Relaxed structures: V4C3N

In V4C3N, every V atom was replaced by Zr, Nb or Hf. Each began in the structure of V4C3N, and the atoms and the lattice relaxed within its symmetry.

Nb4C3N (Pm-3m), held on the lattice of V4C3N, relaxed in PBEsol (VASP):
{"group": "Pm-3m", "cell": {"a": 4.108}, "sites": [["C", "3c", 0, 0.5, 0.5], ["N", "1a", 0, 0, 0], ["Nb", "1b", 0.5, 0.5, 0.5], ["Nb", "3d", 0, 0, 0.5]]}
